Relaxed structures: Ga7AlAs7Sb

One point defect at a time was put into Ga7AlAs7Sb: Sb-on-Ga antisite (site 3 of 7); Ga vacancy (site 4 of 7); Sb-on-As antisite (site 3 of 7). The perfect cell has 48 atoms. Its lattice was held, and the atoms relaxed.

A neutral Sb-on-Ga antisite (site 3 of 7) in Ga7AlAs7Sb (R3m), 48-atom cell, spin-polarized, relaxed in r2SCAN:
48
Lattice="6.0769 3.5085 0 -6.0769 3.5085 0 0 -2.339 26.4631" pbc="T T T"
Sb 0.021 0.012 2.416
Sb -2.047 3.52 2.416
Sb 2.026 3.48 2.414
Ga -4.051 2.3 3.422
Ga -0.031 2.356 3.428
Ga 4.082 2.356 3.428
As -4.051 2.049 5.837
As -0.241 2.478 5.846
As 4.293 2.478 5.846
Sb 2.026 1.163 6.673
Ga -2.026 1.169 6.777
Ga 0.001 4.677 6.777
As -2.026 1.173 9.228
As 0 4.682 9.228
As 2.026 1.175 9.398
Ga -0.025 -0.01 10.068
Ga -2 3.498 10.068
Ga 2.026 3.542 10.069
As -0.01 -0.004 12.517
As -2.016 3.505 12.517
As 2.026 3.522 12.518
Al -4.051 2.347 13.301
Al 0.005 2.338 13.301
Al 4.046 2.338 13.301
As -4.051 2.344 15.746
As 0.003 2.339 15.747
As 4.048 2.339 15.747
Ga -2.026 1.171 16.539
Ga 2.026 1.171 16.549
Ga 0 4.68 16.539
As -2.027 1.17 18.983
As 2.026 1.168 18.99
As 0.001 4.679 18.983
Ga -0.003 0.001 19.771
Ga -2.023 3.509 19.771
Ga 2.026 3.507 19.771
As -0.003 0.001 22.217
As -2.022 3.509 22.217
As 2.026 3.505 22.217
Ga -4.051 2.338 22.987
Ga 0 2.338 23.01
Ga 4.051 2.338 23.01
As -4.051 2.336 25.43
As 0 2.337 25.462
As 4.051 2.337 25.462
Ga -2.036 1.174 26.238
Ga 2.026 1.154 26.237
Ga 0.011 4.682 26.238

A neutral Sb-on-Ga antisite (site 3 of 7) in Ga7AlAs7Sb (R3m), 48-atom cell, spin-polarized, relaxed in PBEsol:
48
Lattice="6.0686 3.5037 0 -6.0686 3.5037 0 0 -2.3358 26.4149" pbc="T T T"
Sb 0.021 0.012 2.403
Sb -2.043 3.516 2.403
Sb 2.023 3.475 2.399
Ga -4.046 2.299 3.408
Ga -0.029 2.352 3.416
Ga 4.074 2.352 3.416
As -4.046 2.053 5.825
As -0.231 2.469 5.836
As 4.277 2.469 5.836
Sb 2.023 1.159 6.65
Ga -2.023 1.167 6.779
Ga 0.001 4.671 6.779
As -2.023 1.173 9.22
As 0 4.676 9.22
As 2.023 1.174 9.361
Ga -0.024 -0.009 10.049
Ga -1.999 3.495 10.049
Ga 2.023 3.537 10.051
As -0.008 -0.002 12.494
As -2.015 3.501 12.494
As 2.023 3.515 12.495
Al -4.046 2.343 13.283
Al 0.005 2.335 13.283
Al 4.041 2.335 13.283
As -4.046 2.341 15.727
As 0.003 2.336 15.728
As 4.043 2.336 15.728
Ga -2.023 1.17 16.516
Ga 2.023 1.169 16.525
Ga 0.001 4.673 16.516
As -2.024 1.169 18.956
As 2.023 1.166 18.963
As 0.001 4.672 18.956
Ga -0.003 0.001 19.735
Ga -2.02 3.505 19.735
Ga 2.023 3.502 19.735
As -0.004 0.001 22.179
As -2.019 3.505 22.179
As 2.023 3.5 22.179
Ga -4.046 2.335 22.938
Ga 0 2.335 22.962
Ga 4.046 2.335 22.962
As -4.046 2.332 25.382
As 0 2.334 25.415
As 4.045 2.334 25.415
Ga -2.033 1.172 26.179
Ga 2.023 1.152 26.177
Ga 0.01 4.676 26.179

A neutral Ga vacancy (site 4 of 7) in Ga7AlAs7Sb (R3m), 48-atom cell, spin-polarized, relaxed in r2SCAN:
47
Lattice="6.0769 3.5085 0 -6.0769 3.5085 0 0 -2.339 26.4631" pbc="T T T"
Sb 0 0.002 2.495
Sb -2.025 3.51 2.485
Sb 2.025 3.51 2.485
Ga -4.047 2.339 3.582
Ga 0 2.346 3.584
Ga 4.047 2.339 3.582
As -4.052 2.343 6.006
As 0 2.337 6.009
As 4.052 2.343 6.006
Ga -2.02 1.168 6.868
Ga 2.02 1.168 6.868
Ga 0 4.69 6.862
As -1.889 1.092 9.298
As 1.889 1.092 9.298
As 0 4.812 9.294
Ga -2.034 3.507 9.972
Ga 2.034 3.507 9.972
As 0 -0.003 12.3
As -2.027 3.507 12.442
As 2.027 3.507 12.442
Al 0 2.292 13.162
Al -4.092 2.361 13.166
Al 4.092 2.361 13.166
As -4.057 2.341 15.66
As 0 2.331 15.657
As 4.057 2.341 15.66
Ga -2.025 1.169 16.457
Ga 2.025 1.169 16.457
Ga 0 4.678 16.457
As -2.027 1.17 18.934
As 2.027 1.17 18.934
As 0 4.676 18.934
Ga 0 0 19.73
Ga -2.026 3.508 19.733
Ga 2.026 3.508 19.733
As 0 0 22.206
As -2.026 3.509 22.208
As 2.026 3.509 22.208
Ga -4.052 2.339 23.009
Ga 0 2.34 23.008
Ga 4.052 2.339 23.009
As -4.052 2.34 25.482
As 0 2.341 25.482
As 4.052 2.34 25.482
Ga -2.026 1.171 26.289
Ga 2.026 1.171 26.289
Ga 0 4.679 26.297

A neutral Ga vacancy (site 4 of 7) in Ga7AlAs7Sb (R3m), 48-atom cell, spin-polarized, relaxed in PBEsol:
47
Lattice="6.0686 3.5037 0 -6.0686 3.5037 0 0 -2.3358 26.4149" pbc="T T T"
Sb 0 0 2.508
Sb -2.023 3.504 2.49
Sb 2.023 3.504 2.49
Ga -4.039 2.332 3.6
Ga 0 2.344 3.6
Ga 4.039 2.332 3.6
As -4.046 2.336 6.026
As 0 2.336 6.026
As 4.046 2.336 6.026
Ga -2.014 1.163 6.887
Ga 2.014 1.163 6.887
Ga 0 4.683 6.888
As -1.84 1.062 9.322
As 1.84 1.062 9.322
As 0 4.878 9.324
Ga -2.024 3.502 9.942
Ga 2.024 3.502 9.942
As 0 -0.001 12.131
As -2.023 3.503 12.413
As 2.023 3.503 12.413
Al 0 2.264 13.111
Al -4.108 2.371 13.112
Al 4.108 2.371 13.112
As -4.056 2.341 15.608
As 0 2.324 15.607
As 4.056 2.341 15.608
Ga -2.024 1.169 16.408
Ga 2.024 1.169 16.408
Ga 0 4.67 16.408
As -2.026 1.17 18.885
As 2.026 1.17 18.885
As 0 4.669 18.886
Ga 0 0.001 19.681
Ga -2.023 3.504 19.69
Ga 2.023 3.504 19.69
As 0 0.001 22.159
As -2.023 3.504 22.164
As 2.023 3.504 22.164
Ga -4.047 2.336 22.967
Ga 0 2.336 22.967
Ga 4.047 2.336 22.967
As -4.048 2.336 25.441
As 0 2.338 25.441
As 4.048 2.336 25.441
Ga -2.023 1.169 26.249
Ga 2.023 1.169 26.249
Ga 0 4.672 26.263

A neutral Sb-on-As antisite (site 3 of 7) in Ga7AlAs7Sb (R3m), 48-atom cell, relaxed in r2SCAN:
48
Lattice="6.0769 3.5085 0 -6.0769 3.5085 0 0 -2.339 26.4631" pbc="T T T"
Sb 0 0 2.447
Sb -2.025 3.508 2.457
Sb 2.025 3.508 2.457
Ga -4.055 2.341 3.469
Ga 0 2.335 3.47
Ga 4.055 2.341 3.469
As -4.059 2.344 5.903
As 0 2.33 5.904
As 4.059 2.344 5.903
Ga -2.038 1.177 6.695
Ga 2.038 1.177 6.695
Ga 0 4.664 6.695
As -2.039 1.177 9.143
As 2.039 1.177 9.143
As 0 4.663 9.143
Ga 0 0 9.869
Ga -2.026 3.508 9.973
Ga 2.026 3.508 9.973
As -2.026 3.509 12.445
As 2.026 3.509 12.445
Sb 0 0 12.464
Al -3.939 2.274 13.31
Al 3.939 2.274 13.31
Al 0 2.468 13.31
As -4.037 2.331 15.761
As 4.037 2.331 15.761
As 0 2.355 15.761
Ga -2.021 1.167 16.563
Ga 2.021 1.167 16.563
Ga 0 4.683 16.562
As -2.02 1.166 19.008
As 2.02 1.166 19.008
As 0 4.685 19.008
Ga 0 0 19.81
Ga -2.025 3.509 19.794
Ga 2.025 3.509 19.794
As -2.025 3.509 22.243
As 2.025 3.509 22.243
As 0 -0.001 22.255
Ga -4.049 2.338 23.039
Ga 0 2.34 23.039
Ga 4.049 2.338 23.039
As -4.05 2.339 25.488
As 0 2.339 25.488
As 4.05 2.339 25.488
Ga -2.025 1.169 26.286
Ga 2.025 1.169 26.286
Ga 0 4.679 26.28

A neutral Sb-on-As antisite (site 3 of 7) in Ga7AlAs7Sb (R3m), 48-atom cell, relaxed in PBEsol:
48
Lattice="6.0686 3.5037 0 -6.0686 3.5037 0 0 -2.3358 26.4149" pbc="T T T"
Sb 0 0 2.431
Sb -2.022 3.503 2.443
Sb 2.022 3.503 2.443
Ga -4.05 2.338 3.472
Ga 0 2.331 3.474
Ga 4.05 2.338 3.472
As -4.054 2.34 5.899
As 0 2.326 5.9
As 4.054 2.34 5.899
Ga -2.036 1.175 6.689
Ga 2.036 1.175 6.689
Ga 0 4.657 6.689
As -2.036 1.175 9.131
As 2.036 1.175 9.131
As 0 4.657 9.131
Ga 0 0 9.855
Ga -2.023 3.504 9.955
Ga 2.023 3.504 9.955
Sb 0 0 12.446
As -2.023 3.504 12.42
As 2.023 3.504 12.42
Al -3.932 2.27 13.29
Al 3.932 2.27 13.29
Al 0 2.467 13.29
As -4.032 2.328 15.738
As 4.032 2.328 15.738
As 0 2.352 15.738
Ga -2.019 1.166 16.531
Ga 2.019 1.166 16.531
Ga 0 4.677 16.53
As -2.017 1.165 18.974
As 2.017 1.165 18.974
As 0 4.679 18.973
Ga 0 0 19.771
Ga -2.023 3.504 19.752
Ga 2.023 3.504 19.752
As 0 -0.001 22.214
As -2.022 3.504 22.2
As 2.022 3.504 22.2
Ga -4.043 2.335 22.99
Ga 0 2.337 22.99
Ga 4.043 2.335 22.99
As -4.044 2.336 25.438
As 0 2.336 25.438
As 4.044 2.336 25.438
Ga -2.022 1.168 26.228
Ga 2.022 1.168 26.228
Ga 0 4.672 26.219
